Relaxed structures: Hf2Zr3O10

Hydrostatic pressure was applied to Hf2Zr3O10. The atoms and the lattice relaxed at each pressure.

Hf2Zr3O10 (R-3m), unstable to distortion according to a learned potential, relaxed in PBE (VASP):
{"group": "R-3m", "cell": {"a": 3.606, "c": 44.172}, "sites": [["Hf", "6c", 0, 0, 0.1996], ["O", "6c", 0, 0, 0.0504], ["O", "6c", 0, 0, 0.1501], ["O", "6c", 0, 0, 0.2492], ["O", "6c", 0, 0, 0.3502], ["O", "6c", 0, 0, 0.4508], ["Zr", "3a", 0, 0, 0], ["Zr", "6c", 0, 0, 0.4006]]}

Hf2Zr3O10 (R-3m), at 2.5 GPa, relaxed in PBE (VASP):
{"group": "R-3m", "cell": {"a": 3.594, "c": 44.023}, "sites": [["Hf", "6c", 0, 0, 0.1996], ["O", "6c", 0, 0, 0.0504], ["O", "6c", 0, 0, 0.1501], ["O", "6c", 0, 0, 0.2492], ["O", "6c", 0, 0, 0.3502], ["O", "6c", 0, 0, 0.4508], ["Zr", "3a", 0, 0, 0], ["Zr", "6c", 0, 0, 0.4006]]}

Hf2Zr3O10 (R-3m), at 5 GPa, relaxed in PBE (VASP):
{"group": "R-3m", "cell": {"a": 3.582, "c": 43.88}, "sites": [["Hf", "6c", 0, 0, 0.1996], ["O", "6c", 0, 0, 0.0503], ["O", "6c", 0, 0, 0.1501], ["O", "6c", 0, 0, 0.2492], ["O", "6c", 0, 0, 0.3502], ["O", "6c", 0, 0, 0.4508], ["Zr", "3a", 0, 0, 0], ["Zr", "6c", 0, 0, 0.4005]]}

Hf2Zr3O10 (R-3m), at 7.5 GPa, relaxed in PBE (VASP):
{"group": "R-3m", "cell": {"a": 3.571, "c": 43.744}, "sites": [["Hf", "6c", 0, 0, 0.1996], ["O", "6c", 0, 0, 0.0503], ["O", "6c", 0, 0, 0.1501], ["O", "6c", 0, 0, 0.2492], ["O", "6c", 0, 0, 0.3502], ["O", "6c", 0, 0, 0.4508], ["Zr", "3a", 0, 0, 0], ["Zr", "6c", 0, 0, 0.4005]]}

Hf2Zr3O10 (R-3m), at 10 GPa, relaxed in PBE (VASP):
{"group": "R-3m", "cell": {"a": 3.561, "c": 43.612}, "sites": [["Hf", "6c", 0, 0, 0.1996], ["O", "6c", 0, 0, 0.0503], ["O", "6c", 0, 0, 0.1501], ["O", "6c", 0, 0, 0.2492], ["O", "6c", 0, 0, 0.3502], ["O", "6c", 0, 0, 0.4507], ["Zr", "3a", 0, 0, 0], ["Zr", "6c", 0, 0, 0.4005]]}
